Relaxed structures: Co

Films of Co with (111) faces were cut to different thicknesses. Each has the bulk's composition, and bare surfaces. The in-plane lattice was held at the bulk's, and all atoms relaxed.

The (111) surface of Co (Fm-3m), 16.0 Å film, spin-polarized, relaxed in PBEsol (VASP):
8
Lattice="2.4481 0 0 -1.224 2.1201 0 0 0 27.0087" pbc="T T F"
Co 0 1.413 6.541
Co 1.224 0.707 8.478
Co 0 0 10.516
Co 0 1.413 12.495
Co 1.224 0.707 14.514
Co 0 0 16.492
Co 0 1.413 18.531
Co 1.224 0.707 20.467

The (111) surface of Co (Fm-3m), 22.0 Å film, spin-polarized, relaxed in PBEsol (VASP):
11
Lattice="2.4481 0 0 -1.224 2.1201 0 0 0 33.0125" pbc="T T F"
Co 0 1.413 6.547
Co 1.224 0.707 8.484
Co 0 0 10.517
Co 0 1.413 12.502
Co 1.224 0.707 14.508
Co 0 0 16.506
Co 0 1.413 18.504
Co 1.224 0.707 20.51
Co 0 0 22.495
Co 0 1.413 24.528
Co 1.224 0.707 26.466
